Relaxed structures: Al6P3As2Sb

In Al6P3As2Sb, one Al atom in 12 (site 6 of 6) was replaced by Si or Pb. All runs used one cell of 24 atoms, in which the atoms and the lattice relaxed.

Al6P3As2Sb (Pm), relaxed in r2SCAN (VASP):
{"group": "Pm", "cell": {"a": 5.649, "b": 3.998, "c": 12.002, "beta": 90.01}, "sites": [["Al", "1a", 0.0028, 0, 0.0052], ["Al", "1a", 0.9842, 0, 0.6779], ["Al", "1a", 0.9847, 0, 0.3171], ["Al", "1b", 0.4869, 0.5, 0.169], ["Al", "1b", 0.502, 0.5, 0.832], ["Al", "1b", 0.5411, 0.5, 0.4987], ["As", "1a", 0.2506, 0, 0.8379], ["As", "1b", 0.7478, 0.5, 0.0029], ["P", "1a", 0.25, 0, 0.1647], ["P", "1b", 0.7499, 0.5, 0.325], ["P", "1b", 0.7516, 0.5, 0.6718], ["Sb", "1a", 0.2484, 0, 0.4978]]}

Al6P3As2Sb (Pm), relaxed in PBEsol (VASP):
{"group": "Pm", "cell": {"a": 5.644, "b": 3.998, "c": 11.997, "beta": 90.01}, "sites": [["Al", "1a", 0.0028, 0, 0.0056], ["Al", "1a", 0.984, 0, 0.6778], ["Al", "1a", 0.9842, 0, 0.3169], ["Al", "1b", 0.4863, 0.5, 0.1693], ["Al", "1b", 0.5024, 0.5, 0.8318], ["Al", "1b", 0.5415, 0.5, 0.4986], ["As", "1a", 0.2507, 0, 0.8379], ["As", "1b", 0.7476, 0.5, 0.0032], ["P", "1a", 0.2506, 0, 0.1649], ["P", "1b", 0.75, 0.5, 0.325], ["P", "1b", 0.7518, 0.5, 0.6715], ["Sb", "1a", 0.248, 0, 0.4976]]}

Si substituting for Al (site 6 of 6) in Al6P3As2Sb (Pm), 1 in 12, relaxed in r2SCAN (VASP):
24
Lattice="-5.5773 4.0405 0.0005 5.5773 4.0405 -0.0005 0.001 -4.0405 -11.9436" pbc="T T T"
As 1.386 -2.02 -11.895
Al -0.022 -0.011 -11.9
Al 5.556 0.011 -11.9
P -1.389 0.011 -9.982
P 4.188 -0.011 -9.982
Al -2.702 2.02 -9.908
Al 2.91 2.02 -9.946
Al 0.114 -0.002 -8.163
Al 0.114 4.042 -8.163
P 1.401 2.02 -8.099
P -4.173 2.02 -8.034
Sb -1.372 -0.016 -5.994
Al -2.982 2.02 -5.956
Al 2.555 2.02 -6.005
Sb -1.372 4.057 -5.994
P 1.363 2.02 -3.926
Al 0.096 0.007 -3.825
P -4.19 2.02 -3.848
Al 0.096 4.033 -3.825
Si -2.783 2.02 -2.014
Al 2.734 2.02 -2.001
As 4.113 4.031 -1.94
As -1.465 4.05 -1.94
As 1.414 6.061 -0.029

Si substituting for Al (site 6 of 6) in Al6P3As2Sb (Pm), 1 in 12, relaxed in PBEsol (VASP):
24
Lattice="-5.5645 4.0451 0.0021 5.5645 4.0451 -0.0021 0.0044 -4.0451 -11.9307" pbc="T T T"
As 1.388 -2.023 -11.873
Al -0.019 -0.013 -11.885
Al 5.546 0.013 -11.887
P -1.386 0.011 -9.968
P 4.178 -0.011 -9.97
Al -2.685 2.023 -9.886
Al 2.912 2.023 -9.939
Al 0.124 -0.003 -8.157
Al 0.124 4.048 -8.157
P 1.398 2.023 -8.099
P -4.16 2.023 -8.018
Sb -1.363 -0.019 -5.99
Al 2.549 2.023 -6.007
Sb -1.363 4.064 -5.99
Al -2.972 2.023 -5.941
P 1.36 2.023 -3.93
Al 0.101 0.01 -3.819
P -4.185 2.023 -3.84
Al 0.101 4.036 -3.819
Si -2.78 2.023 -2.013
Al 2.721 2.023 -2.002
As -1.469 4.047 -1.938
As 4.095 4.043 -1.94
As 1.407 6.068 -0.033

Pb substituting for Al (site 6 of 6) in Al6P3As2Sb (Pm), 1 in 12, spin-polarized, relaxed in r2SCAN (VASP):
24
Lattice="-5.6998 4.0296 -0.0123 5.6998 4.0296 0.0123 -0.0262 -4.0296 -12.1995" pbc="T T T"
As 1.413 -2.015 -12.176
Al -0.028 0.006 -12.053
Al -0.028 4.024 -12.053
As 1.353 2.015 -11.862
P -1.463 -0.004 -10.159
Al -2.803 2.015 -10.183
P 4.237 0.004 -10.147
Al 2.914 2.015 -9.982
Al 0.056 0.009 -8.325
P -4.33 2.015 -8.349
Al 0.056 4.021 -8.325
P 1.393 2.015 -8.139
Al -3.124 2.015 -6.302
Sb -1.465 0.016 -6.153
Sb -1.465 4.014 -6.153
Al 2.599 2.015 -6.065
P -4.416 2.015 -4.339
Al 0.076 -0.002 -4.009
P 1.401 2.015 -3.982
Al 0.076 4.032 -4.009
Pb -2.854 2.015 -2.072
Al 2.817 2.015 -2.042
As -1.241 4.249 -1.962
As 4.459 3.81 -1.95

Pb substituting for Al (site 6 of 6) in Al6P3As2Sb (Pm), 1 in 12, spin-polarized, relaxed in PBEsol (VASP):
24
Lattice="-5.6931 4.0258 -0.0113 5.6931 4.0258 0.0113 -0.0239 -4.0258 -12.1863" pbc="T T T"
As 1.408 -2.013 -12.159
Al -0.028 0.008 -12.036
Al -0.028 4.018 -12.036
As 1.365 2.013 -11.857
Al -2.795 2.013 -10.171
P -1.463 -0.002 -10.145
P 4.23 0.002 -10.134
Al 2.919 2.013 -9.964
Al 0.061 0.01 -8.319
P -4.326 2.013 -8.345
Al 0.061 4.016 -8.319
P 1.393 2.013 -8.13
Al -3.119 2.013 -6.299
Sb -1.458 0.014 -6.151
Sb -1.458 4.012 -6.151
Al 2.594 2.013 -6.057
P -4.396 2.013 -4.32
Al 0.077 -0.005 -4.006
P 1.391 2.013 -3.981
Al 0.077 4.03 -4.006
Pb -2.84 2.013 -2.072
Al 2.795 2.013 -2.044
As -1.244 4.252 -1.959
As 4.449 3.799 -1.948
